Relaxed structures: Cs2ZrI3Cl3

The amount of Te in Cs2ZrI3Cl3 was varied, by putting it in place of one Cl atom (site 2 of 2) in cells of 36 and 18 atoms. In each cell the atoms and the lattice relaxed.

Cs2ZrI3Cl3 (Fmm2), relaxed in HSE06 (VASP):
{"group": "Fmm2", "cell": {"a": 11.205, "b": 11.517, "c": 11.673}, "sites": [["Cl", "4a", 0, 0, 0.2181], ["Cl", "8d", 0.2178, 0, 0.0059], ["Cs", "8b", 0.25, 0.25, 0.2501], ["I", "4a", 0, 0, 0.7598], ["I", "8c", 0, 0.2493, 0.5006], ["Zr", "4a", 0, 0, 0.0091]]}

Cs2ZrI3Cl3 (Fmm2), relaxed in PBEsol (VASP):
{"group": "Fmm2", "cell": {"a": 10.877, "b": 11.096, "c": 11.338}, "sites": [["Cl", "4a", 0, 0, 0.2249], ["Cl", "8d", 0.2243, 0, 0.0077], ["Cs", "8b", 0.25, 0.25, 0.2487], ["I", "4a", 0, 0, 0.7549], ["I", "8c", 0, 0.2419, 0.4987], ["Zr", "4a", 0, 0, 0.0099]]}

Cs2ZrI3Cl3 (Fmm2), relaxed in r2SCAN (VASP):
{"group": "Fmm2", "cell": {"a": 11.072, "b": 11.293, "c": 11.572}, "sites": [["Cl", "4a", 0, 0, 0.2216], ["Cl", "8d", 0.2217, 0, 0.0078], ["Cs", "8b", 0.25, 0.25, 0.2488], ["I", "4a", 0, 0, 0.7576], ["I", "8c", 0, 0.244, 0.4991], ["Zr", "4a", 0, 0, 0.0094]]}

Cs2ZrI3Cl3 (Fmm2), relaxed in SOGGA (VASP):
{"group": "Fmm2", "cell": {"a": 10.843, "b": 11.054, "c": 11.28}, "sites": [["Cl", "4a", 0, 0, 0.2256], ["Cl", "8d", 0.2245, 0, 0.0073], ["Cs", "8b", 0.25, 0.25, 0.249], ["I", "4a", 0, 0, 0.7543], ["I", "8c", 0, 0.2416, 0.4988], ["Zr", "4a", 0, 0, 0.0099]]}

Cs2ZrI3Cl3 (Fmm2), relaxed in AM05 (SIESTA):
{"group": "Fmm2", "cell": {"a": 11.128, "b": 11.315, "c": 11.534}, "sites": [["Cl", "4a", 0, 0, 0.221], ["Cl", "8d", 0.2194, 0, 0.006], ["Cs", "8b", 0.25, 0.25, 0.2497], ["I", "4a", 0, 0, 0.7578], ["I", "8c", 0, 0.2459, 0.5001], ["Zr", "4a", 0, 0, 0.0095]]}

Te substituting for Cl (site 2 of 2) in Cs2ZrI3Cl3 (Fmm2), 8.33% Te, spin-polarized, relaxed in HSE06 (VASP):
{"group": "Imm2", "cell": {"a": 11.488, "b": 22.582, "c": 11.776}, "sites": [["Cl", "2a", 0, 0, 0.2846], ["Cl", "4d", 0, 0.1084, 0.4962], ["Cl", "4d", 0, 0.1393, 0.9934], ["Cl", "4d", 0, 0.245, 0.7795], ["Cl", "4d", 0, 0.3553, 0.9856], ["Cl", "4d", 0, 0.3919, 0.538], ["Cs", "8e", 0.2402, 0.1293, 0.7396], ["Cs", "8e", 0.2446, 0.3748, 0.7482], ["I", "2a", 0, 0, 0.7392], ["I", "2b", 0, 0.5, 0.7632], ["I", "4c", 0.2474, 0.5, 0.4861], ["I", "4c", 0.2496, 0.5, 0.0017], ["I", "4d", 0, 0.2496, 0.2341], ["I", "8e", 0.2485, 0.2525, 0.4939], ["Te", "2b", 0, 0.5, 0.2745], ["Zr", "2a", 0, 0, 0.4918], ["Zr", "2b", 0, 0.5, 0.5156], ["Zr", "4d", 0, 0.2474, 0.9875]]}

Te substituting for Cl (site 2 of 2) in Cs2ZrI3Cl3 (Fmm2), 8.33% Te, spin-polarized, relaxed in PBEsol (VASP):
{"group": "Imm2", "cell": {"a": 11.096, "b": 21.916, "c": 11.397}, "sites": [["Cl", "2a", 0, 0, 0.722], ["Cl", "4d", 0, 0.1115, 0.5046], ["Cl", "4d", 0, 0.1372, 0.0099], ["Cl", "4d", 0, 0.2477, 0.2269], ["Cl", "4d", 0, 0.3596, 0.0122], ["Cl", "4d", 0, 0.3888, 0.467], ["Cs", "8e", 0.2405, 0.1296, 0.257], ["Cs", "8e", 0.2446, 0.3751, 0.2516], ["I", "2a", 0, 0, 0.2548], ["I", "2b", 0, 0.5, 0.2359], ["I", "4c", 0.242, 0.5, 0.9948], ["I", "4c", 0.2444, 0, 0.0136], ["I", "4d", 0, 0.2492, 0.7591], ["I", "8e", 0.2416, 0.2516, 0.5037], ["Te", "2b", 0, 0.5, 0.7384], ["Zr", "2a", 0, 0, 0.5077], ["Zr", "2b", 0, 0.5, 0.4915], ["Zr", "4d", 0, 0.2486, 0.0122]]}

Te substituting for Cl (site 2 of 2) in Cs2ZrI3Cl3 (Fmm2), 8.33% Te, spin-polarized, relaxed in r2SCAN (VASP):
{"group": "Imm2", "cell": {"a": 11.349, "b": 22.238, "c": 11.652}, "sites": [["Cl", "2a", 0, 0, 0.2801], ["Cl", "4d", 0, 0.1106, 0.4939], ["Cl", "4d", 0, 0.1383, 0.9907], ["Cl", "4d", 0, 0.2476, 0.7769], ["Cl", "4d", 0, 0.3587, 0.987], ["Cl", "4d", 0, 0.3896, 0.5323], ["Cs", "8e", 0.2384, 0.1296, 0.7432], ["Cs", "8e", 0.2455, 0.375, 0.7486], ["I", "2a", 0, 0, 0.7414], ["I", "2b", 0, 0.5, 0.7622], ["I", "4c", 0.2461, 0.5, 0.0026], ["I", "4c", 0.2476, 0, 0.9885], ["I", "4d", 0, 0.25, 0.238], ["I", "8e", 0.2448, 0.2516, 0.496], ["Te", "2b", 0, 0.5, 0.2666], ["Zr", "2a", 0, 0, 0.4909], ["Zr", "2b", 0, 0.5, 0.511], ["Zr", "4d", 0, 0.2488, 0.9885]]}

Te substituting for Cl (site 2 of 2) in Cs2ZrI3Cl3 (Fmm2), 8.33% Te, spin-polarized, relaxed in SOGGA (VASP):
{"group": "Imm2", "cell": {"a": 11.043, "b": 21.851, "c": 11.335}, "sites": [["Cl", "2a", 0, 0, 0.7228], ["Cl", "4d", 0, 0.1116, 0.505], ["Cl", "4d", 0, 0.1371, 0.0103], ["Cl", "4d", 0, 0.2483, 0.2275], ["Cl", "4d", 0, 0.3598, 0.0107], ["Cl", "4d", 0, 0.3887, 0.4675], ["Cs", "8e", 0.2415, 0.1296, 0.2568], ["Cs", "8e", 0.245, 0.3752, 0.2515], ["I", "2a", 0, 0, 0.2545], ["I", "2b", 0, 0.5, 0.2358], ["I", "4c", 0.2414, 0.5, 0.9944], ["I", "4c", 0.244, 0, 0.0145], ["I", "4d", 0, 0.2489, 0.7584], ["I", "8e", 0.2411, 0.2516, 0.5034], ["Te", "2b", 0, 0.5, 0.7396], ["Zr", "2a", 0, 0, 0.5078], ["Zr", "2b", 0, 0.5, 0.4918], ["Zr", "4d", 0, 0.2487, 0.0122]]}

Te substituting for Cl (site 2 of 2) in Cs2ZrI3Cl3 (Fmm2), 8.33% Te, spin-polarized, relaxed in AM05 (SIESTA):
{"group": "Imm2", "cell": {"a": 11.302, "b": 22.497, "c": 11.595}, "sites": [["Cl", "2a", 0, 0, 0.7173], ["Cl", "4d", 0, 0.1088, 0.5024], ["Cl", "4d", 0, 0.139, 0.0076], ["Cl", "4d", 0, 0.2455, 0.2238], ["Cl", "4d", 0, 0.3559, 0.0148], ["Cl", "4d", 0, 0.3915, 0.4659], ["Cs", "8e", 0.2403, 0.1295, 0.2587], ["Cs", "8e", 0.2426, 0.3746, 0.2514], ["I", "2a", 0, 0, 0.2568], ["I", "2b", 0, 0.5, 0.2376], ["I", "4c", 0.246, 0.5, 0.9956], ["I", "4c", 0.248, 0, 0.0127], ["I", "4d", 0, 0.2495, 0.763], ["I", "8e", 0.2454, 0.2523, 0.5054], ["Te", "2b", 0, 0.5, 0.7326], ["Zr", "2a", 0, 0, 0.507], ["Zr", "2b", 0, 0.5, 0.4899], ["Zr", "4d", 0, 0.2475, 0.0125]]}

Te substituting for Cl (site 2 of 2) in Cs2ZrI3Cl3 (Fmm2), 16.7% Te, spin-polarized, relaxed in HSE06 (VASP):
18
Lattice="5.7826 0 5.9849 5.7826 0 -5.9849 0 11.2892 0" pbc="T T T"
Zr 5.783 0 -5.804
Cl 5.783 2.433 -5.815
Cl 5.783 8.856 -5.815
Cl 5.783 0 -3.345
I 5.783 5.645 -3.099
Cs 3.042 2.721 -2.87
Cs 8.523 2.721 -2.87
Cs 3.042 8.568 -2.87
Cs 8.523 8.568 -2.87
Cl 5.783 3.2 -0.436
Cl 5.783 8.09 -0.436
Zr 5.783 5.645 -0.181
I 2.894 0 0.126
I 8.671 0 0.126
I 2.945 5.645 0.157
I 8.62 5.645 0.157
Te 5.783 5.645 2.66
I 5.783 0 3.26

Te substituting for Cl (site 2 of 2) in Cs2ZrI3Cl3 (Fmm2), 16.7% Te, spin-polarized, relaxed in PBEsol (VASP) (doubtful):
18
Lattice="5.394 0 5.5847 5.394 0 -5.5847 0 11.2765 0" pbc="T T T"
Zr 5.394 0 -5.451
Cl 5.394 2.447 -5.437
Cl 5.394 8.83 -5.437
Cl 5.394 0 -3.007
I 5.394 5.638 -2.854
Cs 2.79 2.739 -2.782
Cs 7.998 2.739 -2.782
Cs 2.79 8.538 -2.782
Cs 7.998 8.538 -2.782
Cl 5.394 3.186 -0.163
Cl 5.394 8.09 -0.163
I 2.852 0 -0.005
I 7.936 0 -0.005
I 2.527 5.638 -0.016
Zr 5.394 5.638 0.049
I 8.261 5.638 -0.016
I 5.394 0 2.852
Te 5.394 5.638 2.856

Te substituting for Cl (site 2 of 2) in Cs2ZrI3Cl3 (Fmm2), 16.7% Te, spin-polarized, relaxed in r2SCAN (VASP):
18
Lattice="5.6948 0 5.8828 5.6948 0 -5.8828 0 11.1722 0" pbc="T T T"
Zr 5.695 0 -5.724
Cl 5.695 2.448 -5.71
Cl 5.695 8.724 -5.71
Cl 5.695 0 -3.25
I 5.695 5.586 -3.044
Cs 3.003 2.694 -2.854
Cs 8.387 2.694 -2.854
Cs 3.003 8.478 -2.854
Cs 8.387 8.478 -2.854
Cl 5.695 3.124 -0.355
Cl 5.695 8.049 -0.355
Zr 5.695 5.586 -0.123
I 2.901 0 0.087
I 8.489 0 0.087
I 2.836 5.586 0.117
I 8.553 5.586 0.117
Te 5.695 5.586 2.73
I 5.695 0 3.135

Te substituting for Cl (site 2 of 2) in Cs2ZrI3Cl3 (Fmm2), 16.7% Te, spin-polarized, relaxed in SOGGA (VASP) (doubtful):
18
Lattice="5.3618 0 5.5505 5.3618 0 -5.5505 0 11.2377 0" pbc="T T T"
Zr 5.362 0 -5.42
Cl 5.362 2.443 -5.414
Cl 5.362 8.795 -5.414
Cl 5.362 0 -2.984
Cs 2.76 2.734 -2.77
Cs 7.964 2.734 -2.77
I 5.362 5.619 -2.831
Cs 2.76 8.504 -2.77
Cs 7.964 8.504 -2.77
Cl 5.362 3.172 -0.147
Cl 5.362 8.066 -0.147
I 2.843 0 -0.013
I 7.881 0 -0.013
I 2.502 5.619 -0.016
I 8.222 5.619 -0.016
Zr 5.362 5.619 0.058
I 5.362 0 2.822
Te 5.362 5.619 2.861

Te substituting for Cl (site 2 of 2) in Cs2ZrI3Cl3 (Fmm2), 16.7% Te, spin-polarized, relaxed in AM05 (SIESTA) (doubtful):
18
Lattice="5.5018 0 5.6769 5.5018 0 -5.6769 0 11.5763 0" pbc="T T T"
Zr 5.502 0 -5.525
Cl 5.502 2.448 -5.516
Cl 5.502 9.128 -5.516
Cl 5.502 0 -3.079
I 5.502 5.788 -2.905
Cs 2.853 2.807 -2.808
Cs 8.151 2.807 -2.808
Cs 2.853 8.769 -2.808
Cs 8.151 8.769 -2.808
Cl 5.502 3.332 -0.21
Cl 5.502 8.244 -0.21
I 2.864 0 0.032
I 8.14 0 0.032
I 2.627 5.788 -0.014
Zr 5.502 5.788 0.006
I 8.377 5.788 -0.014
Te 5.502 5.788 2.816
I 5.502 0 2.951
